Relaxed structures: Zr4CdAlC2

In strained Zr4CdAlC2, one Al atom in 4 was replaced by Zn, Ga or Sn. All runs used one cell of 32 atoms, in which the atoms and the lattice normal to the strained plane relaxed.

Zr4CdAlC2 (P-6m2), under -0.75% of biaxial strain in the (0001) plane, relaxed in PBE (VASP):
{"group": "P-6m2", "cell": {"a": 3.296, "c": 15.074}, "sites": [["Al", "1c", "1/3", "2/3", 0], ["C", "2i", "2/3", "1/3", 0.2435], ["Cd", "1b", 0, 0, 0.5], ["Zr", "2g", 0, 0, 0.1587], ["Zr", "2h", "1/3", "2/3", 0.3267]]}

Zn substituting for Al in Zr4CdAlC2 (P-6m2), under -0.75% of biaxial strain in the (0001) plane, 1 in 4, relaxed in PBE (VASP):
{"group": "P-6m2", "cell": {"a": 6.592, "c": 15.058}, "sites": [["Al", "3j", 0.0171, 0.5086, 0], ["C", "2i", "2/3", "1/3", 0.2419], ["C", "6n", 0.1664, 0.3327, 0.2434], ["Cd", "1d", "1/3", "2/3", 0.5], ["Cd", "3k", 0.3338, 0.1669, 0.5], ["Zn", "1a", 0, 0, 0], ["Zr", "2g", 0, 0, 0.3268], ["Zr", "2h", "1/3", "2/3", 0.1596], ["Zr", "6n", 0.3323, 0.1662, 0.158], ["Zr", "6n", 0.5003, 0.0005, 0.3265]]}

Ga substituting for Al in Zr4CdAlC2 (P-6m2), under -0.75% of biaxial strain in the (0001) plane, 1 in 4, relaxed in PBE (VASP):
{"group": "P-6m2", "cell": {"a": 6.592, "c": 15.037}, "sites": [["Al", "3j", 0.0071, 0.5036, 0], ["C", "2i", "2/3", "1/3", 0.2424], ["C", "6n", 0.1664, 0.3329, 0.2429], ["Cd", "1d", "1/3", "2/3", 0.5], ["Cd", "3k", 0.3333, 0.1667, 0.5], ["Ga", "1a", 0, 0, 0], ["Zr", "2g", 0, 0, 0.3264], ["Zr", "2h", "1/3", "2/3", 0.1588], ["Zr", "6n", 0.3329, 0.1665, 0.1576], ["Zr", "6n", 0.5003, 0.0005, 0.3263]]}

Sn substituting for Al in Zr4CdAlC2 (P-6m2), under -0.75% of biaxial strain in the (0001) plane, 1 in 4, relaxed in PBE (VASP):
{"group": "P-6m2", "cell": {"a": 6.592, "c": 15.107}, "sites": [["Al", "3j", 0.0015, 0.5007, 0], ["C", "2i", "2/3", "1/3", 0.245], ["C", "6n", 0.1667, 0.3333, 0.244], ["Cd", "1d", "1/3", "2/3", 0.5], ["Cd", "3k", 0.3327, 0.1664, 0.5], ["Sn", "1a", 0, 0, 0], ["Zr", "2g", 0, 0, 0.3269], ["Zr", "2h", "1/3", "2/3", 0.1595], ["Zr", "6n", 0.0005, 0.5002, 0.3274], ["Zr", "6n", 0.3359, 0.168, 0.16]]}
